Relaxed structures: CdHgZn2Te4

In CdHgZn2Te4, one Zn atom in 8 (site 2 of 2) was replaced by B, Mg or Ag. All runs used one cell of 32 atoms, in which the atoms and the lattice relaxed.

CdHgZn2Te4 (R3m), relaxed in HSEsol:
{"group": "R3m", "cell": {"a": 4.433, "c": 43.588}, "sites": [["Cd", "3a", 0, 0, 0.8778], ["Hg", "3a", 0, 0, 0.1233], ["Te", "3a", 0, 0, 0.1871], ["Te", "3a", 0, 0, 0.4327], ["Te", "3a", 0, 0, 0.6875], ["Te", "3a", 0, 0, 0.942], ["Zn", "3a", 0, 0, 0.3724], ["Zn", "3a", 0, 0, 0.6271]]}

CdHgZn2Te4 (R3m), relaxed in HSE06:
{"group": "R3m", "cell": {"a": 4.491, "c": 44.158}, "sites": [["Cd", "3a", 0, 0, 0.8777], ["Hg", "3a", 0, 0, 0.1233], ["Te", "3a", 0, 0, 0.1871], ["Te", "3a", 0, 0, 0.4327], ["Te", "3a", 0, 0, 0.6875], ["Te", "3a", 0, 0, 0.9419], ["Zn", "3a", 0, 0, 0.3725], ["Zn", "3a", 0, 0, 0.6271]]}

B substituting for Zn (site 2 of 2) in CdHgZn2Te4 (R3m), 1 in 8, relaxed in r2SCAN:
{"group": "R3m", "cell": {"a": 8.915, "c": 43.857}, "sites": [["B", "3a", 0, 0, 0.1278], ["Cd", "3a", 0, 0, 0.6203], ["Cd", "9b", 0.0047, 0.5024, 0.6221], ["Hg", "3a", 0, 0, 0.3747], ["Hg", "9b", 0.1685, 0.337, 0.7117], ["Te", "3a", 0, 0, 0.075], ["Te", "3a", 0, 0, 0.3115], ["Te", "3a", 0, 0, 0.555], ["Te", "3a", 0, 0, 0.8124], ["Te", "9b", 0.0007, 0.5003, 0.5577], ["Te", "9b", 0.0015, 0.5007, 0.3138], ["Te", "9b", 0.0038, 0.5019, 0.0681], ["Te", "9b", 0.0266, 0.5133, 0.8107], ["Zn", "3a", 0, 0, 0.8725], ["Zn", "9b", 0.0002, 0.5001, 0.1279], ["Zn", "9b", 0.006, 0.503, 0.8715]]}

B substituting for Zn (site 2 of 2) in CdHgZn2Te4 (R3m), 1 in 8, relaxed in PBEsol:
{"group": "R3m", "cell": {"a": 8.846, "c": 43.352}, "sites": [["B", "3a", 0, 0, 0.1276], ["Cd", "3a", 0, 0, 0.6197], ["Cd", "9b", 0.0062, 0.5031, 0.6223], ["Hg", "3a", 0, 0, 0.3743], ["Hg", "9b", 0.168, 0.336, 0.712], ["Te", "3a", 0, 0, 0.0747], ["Te", "3a", 0, 0, 0.311], ["Te", "3a", 0, 0, 0.5541], ["Te", "3a", 0, 0, 0.8125], ["Te", "9b", 0.0011, 0.5005, 0.5579], ["Te", "9b", 0.003, 0.5015, 0.3139], ["Te", "9b", 0.005, 0.5025, 0.0679], ["Te", "9b", 0.0308, 0.5154, 0.8106], ["Zn", "3a", 0, 0, 0.873], ["Zn", "9b", 0.0072, 0.5036, 0.8718], ["Zn", "9b", 0.167, 0.3341, 0.4613]]}

B substituting for Zn (site 2 of 2) in CdHgZn2Te4 (R3m), 1 in 8, relaxed in HSE06:
{"group": "R3m", "cell": {"a": 8.946, "c": 43.786}, "sites": [["B", "3a", 0, 0, 0.1277], ["Cd", "3a", 0, 0, 0.621], ["Cd", "9b", 0.0042, 0.5021, 0.6224], ["Hg", "3a", 0, 0, 0.375], ["Hg", "9b", 0.168, 0.336, 0.712], ["Te", "3a", 0, 0, 0.0746], ["Te", "3a", 0, 0, 0.3117], ["Te", "3a", 0, 0, 0.5553], ["Te", "3a", 0, 0, 0.8123], ["Te", "9b", 0.0005, 0.5002, 0.5579], ["Te", "9b", 0.0008, 0.5004, 0.314], ["Te", "9b", 0.004, 0.502, 0.0676], ["Te", "9b", 0.0296, 0.5148, 0.8101], ["Zn", "3a", 0, 0, 0.8727], ["Zn", "9b", 0.0007, 0.5004, 0.1279], ["Zn", "9b", 0.006, 0.503, 0.8713]]}

Mg substituting for Zn (site 2 of 2) in CdHgZn2Te4 (R3m), 1 in 8, relaxed in r2SCAN:
{"group": "R3m", "cell": {"a": 8.992, "c": 44.21}, "sites": [["Cd", "3a", 0, 0, 0.1223], ["Cd", "9b", 0.1672, 0.3344, 0.4553], ["Hg", "3a", 0, 0, 0.8771], ["Hg", "9b", 0.0031, 0.5015, 0.8761], ["Mg", "3a", 0, 0, 0.6276], ["Te", "3a", 0, 0, 0.0586], ["Te", "3a", 0, 0, 0.3126], ["Te", "3a", 0, 0, 0.5651], ["Te", "3a", 0, 0, 0.8131], ["Te", "9b", 0.1667, 0.3334, 0.1457], ["Te", "9b", 0.1667, 0.3335, 0.3911], ["Te", "9b", 0.1669, 0.3339, 0.9011], ["Te", "9b", 0.1719, 0.3437, 0.6466], ["Zn", "3a", 0, 0, 0.3727], ["Zn", "9b", 0.0002, 0.5001, 0.6277], ["Zn", "9b", 0.1677, 0.3355, 0.7066]]}

Mg substituting for Zn (site 2 of 2) in CdHgZn2Te4 (R3m), 1 in 8, relaxed in PBEsol:
{"group": "R3m", "cell": {"a": 8.92, "c": 43.777}, "sites": [["Cd", "3a", 0, 0, 0.8776], ["Cd", "9b", 0.001, 0.5005, 0.878], ["Hg", "3a", 0, 0, 0.123], ["Hg", "9b", 0.1682, 0.3364, 0.4573], ["Mg", "3a", 0, 0, 0.3722], ["Te", "3a", 0, 0, 0.187], ["Te", "3a", 0, 0, 0.4351], ["Te", "3a", 0, 0, 0.6875], ["Te", "3a", 0, 0, 0.9413], ["Te", "9b", 0.0001, 0.5, 0.1877], ["Te", "9b", 0.0001, 0.5001, 0.9422], ["Te", "9b", 0.0005, 0.5003, 0.4324], ["Te", "9b", 0.0117, 0.5059, 0.6867], ["Zn", "3a", 0, 0, 0.6271], ["Zn", "9b", 0.0002, 0.5001, 0.3723], ["Zn", "9b", 0.0022, 0.5011, 0.6265]]}

Mg substituting for Zn (site 2 of 2) in CdHgZn2Te4 (R3m), 1 in 8, relaxed in HSEsol:
{"group": "R3m", "cell": {"a": 8.903, "c": 43.688}, "sites": [["Cd", "3a", 0, 0, 0.1226], ["Cd", "9b", 0.1671, 0.3341, 0.4555], ["Hg", "3a", 0, 0, 0.8769], ["Hg", "9b", 0.0028, 0.5014, 0.8761], ["Mg", "3a", 0, 0, 0.6276], ["Te", "3a", 0, 0, 0.0588], ["Te", "3a", 0, 0, 0.3124], ["Te", "3a", 0, 0, 0.5647], ["Te", "3a", 0, 0, 0.8131], ["Te", "9b", 0, 0.5, 0.8125], ["Te", "9b", 0.1667, 0.3334, 0.3914], ["Te", "9b", 0.1669, 0.3337, 0.9006], ["Te", "9b", 0.1721, 0.3442, 0.6466], ["Zn", "3a", 0, 0, 0.3729], ["Zn", "9b", 0.1667, 0.3334, 0.9608], ["Zn", "9b", 0.1677, 0.3353, 0.7068]]}

Mg substituting for Zn (site 2 of 2) in CdHgZn2Te4 (R3m), 1 in 8, relaxed in HSE06:
{"group": "R3m", "cell": {"a": 9.015, "c": 44.25}, "sites": [["Cd", "3a", 0, 0, 0.6226], ["Cd", "9b", 0.167, 0.334, 0.9556], ["Hg", "3a", 0, 0, 0.3769], ["Hg", "9b", 0.0024, 0.5012, 0.3762], ["Mg", "3a", 0, 0, 0.1275], ["Te", "3a", 0, 0, 0.0649], ["Te", "3a", 0, 0, 0.313], ["Te", "3a", 0, 0, 0.5588], ["Te", "3a", 0, 0, 0.8124], ["Te", "9b", 0, 0.5, 0.3125], ["Te", "9b", 0.1667, 0.3334, 0.8914], ["Te", "9b", 0.1669, 0.3337, 0.4005], ["Te", "9b", 0.1715, 0.3429, 0.1465], ["Zn", "3a", 0, 0, 0.8729], ["Zn", "9b", 0.0001, 0.5001, 0.1274], ["Zn", "9b", 0.1676, 0.3352, 0.2067]]}

Ag substituting for Zn (site 2 of 2) in CdHgZn2Te4 (R3m), 1 in 8, relaxed in r2SCAN:
{"group": "R3m", "cell": {"a": 8.946, "c": 44.32}, "sites": [["Ag", "3a", 0, 0, 0.1295], ["Cd", "3a", 0, 0, 0.6221], ["Cd", "9b", 0.1682, 0.3364, 0.9544], ["Hg", "3a", 0, 0, 0.378], ["Hg", "9b", 0.1688, 0.3377, 0.7089], ["Te", "3a", 0, 0, 0.0673], ["Te", "3a", 0, 0, 0.3138], ["Te", "3a", 0, 0, 0.5589], ["Te", "3a", 0, 0, 0.8124], ["Te", "9b", 0.167, 0.3341, 0.8907], ["Te", "9b", 0.1672, 0.3344, 0.6456], ["Te", "9b", 0.1684, 0.3368, 0.4014], ["Te", "9b", 0.171, 0.3421, 0.1466], ["Zn", "3a", 0, 0, 0.8724], ["Zn", "9b", 0.0034, 0.5017, 0.1284], ["Zn", "9b", 0.1685, 0.337, 0.2058]]}

Ag substituting for Zn (site 2 of 2) in CdHgZn2Te4 (R3m), 1 in 8, relaxed in PBEsol:
{"group": "R3m", "cell": {"a": 8.864, "c": 43.88}, "sites": [["Ag", "3a", 0, 0, 0.6294], ["Cd", "3a", 0, 0, 0.1221], ["Cd", "9b", 0.168, 0.336, 0.4544], ["Hg", "3a", 0, 0, 0.8778], ["Hg", "9b", 0.1688, 0.3375, 0.209], ["Te", "3a", 0, 0, 0.0588], ["Te", "3a", 0, 0, 0.3124], ["Te", "3a", 0, 0, 0.5676], ["Te", "3a", 0, 0, 0.8137], ["Te", "9b", 0.167, 0.3341, 0.3908], ["Te", "9b", 0.1672, 0.3344, 0.1456], ["Te", "9b", 0.1683, 0.3366, 0.9013], ["Te", "9b", 0.1701, 0.3402, 0.6464], ["Zn", "3a", 0, 0, 0.3725], ["Zn", "9b", 0.0035, 0.5017, 0.6285], ["Zn", "9b", 0.1684, 0.3368, 0.7059]]}

Ag substituting for Zn (site 2 of 2) in CdHgZn2Te4 (R3m), 1 in 8, relaxed in HSE06:
{"group": "R3m", "cell": {"a": 8.967, "c": 44.413}, "sites": [["Ag", "3a", 0, 0, 0.629], ["Cd", "3a", 0, 0, 0.1223], ["Cd", "9b", 0.1676, 0.3352, 0.4548], ["Hg", "3a", 0, 0, 0.8773], ["Hg", "9b", 0.1685, 0.3369, 0.209], ["Te", "3a", 0, 0, 0.0592], ["Te", "3a", 0, 0, 0.3123], ["Te", "3a", 0, 0, 0.5668], ["Te", "3a", 0, 0, 0.8135], ["Te", "9b", 0.1669, 0.3339, 0.3911], ["Te", "9b", 0.167, 0.334, 0.1458], ["Te", "9b", 0.1679, 0.3358, 0.9009], ["Te", "9b", 0.1708, 0.3416, 0.6465], ["Zn", "3a", 0, 0, 0.3726], ["Zn", "9b", 0.0037, 0.5019, 0.6283], ["Zn", "9b", 0.1684, 0.3369, 0.706]]}
